Relaxed structures: TiPN3

One point defect at a time was put into TiPN3: N vacancy (next to 1 P); P vacancy. The perfect cell has 30 atoms. Its lattice was held, and the atoms relaxed.

A neutral N vacancy (next to 1 P) in TiPN3 (Amm2), 30-atom cell, spin-polarized, relaxed in PBEsol (GPAW):
29
Lattice="5.6417 -2.6638 4.2538 -5.6417 2.6638 4.2538 -5.6417 -5.3276 0" pbc="T T T"
N -2.825 -5.352 1.614
N -5.642 -5.316 1.619
N -2.818 -0.004 1.601
Ti 0.068 -5.267 3.547
Ti -2.712 -5.403 3.603
Ti -5.662 -0.036 3.591
Ti -2.887 -0.007 3.593
Ti -0.104 -0.045 3.618
N 1.405 -3.866 3.905
N -1.409 -6.654 3.987
N -7.018 -4.017 4.005
N -1.458 -4.01 3.964
N -4.213 -1.384 3.965
N -7.072 -1.309 4.037
N -1.382 -1.329 4.001
N -4.228 1.315 4.022
N 1.409 -1.07 4.269
P -4.233 -2.816 4.775
P -9.874 -2.653 4.904
P -7.053 -2.667 4.9
P -1.418 -2.694 4.892
P 4.238 -2.676 4.903
P 1.409 -2.598 4.908
N -5.628 -2.71 5.828
N -2.824 -2.716 5.822
N -0.014 -2.7 5.846
Ti -2.816 -2.627 7.811
N -4.238 -3.926 8.326
N -1.395 -1.352 8.274

A neutral P vacancy in TiPN3 (Amm2), 30-atom cell, spin-polarized, relaxed in PBEsol (GPAW):
{"group": "C2", "cell": {"a": 12.478, "b": 8.508, "c": 7.76, "beta": 111.37}, "sites": [["N", "4c", 0.0301, 0.8251, 0.0737], ["N", "4c", 0.0808, 0.6076, 0.416], ["N", "4c", 0.0842, 0.387, 0.663], ["N", "4c", 0.0867, 0.3805, 0.1789], ["N", "4c", 0.0868, 0.89, 0.6684], ["N", "4c", 0.0949, 0.1259, 0.8987], ["N", "4c", 0.2349, 0.9167, 0.4676], ["N", "4c", 0.2434, 0.6056, 0.2517], ["N", "4c", 0.2471, 0.8945, 0.0105], ["P", "2b", 0, 0.4956, 0.5], ["P", "4c", 0.1674, 0.4926, 0.3407], ["P", "4c", 0.1704, 0.0035, 0.8381], ["Ti", "4c", 0.0786, 0.8412, 0.4252], ["Ti", "4c", 0.0844, 0.3334, 0.9231], ["Ti", "4c", 0.2367, 0.3372, 0.7438]]}
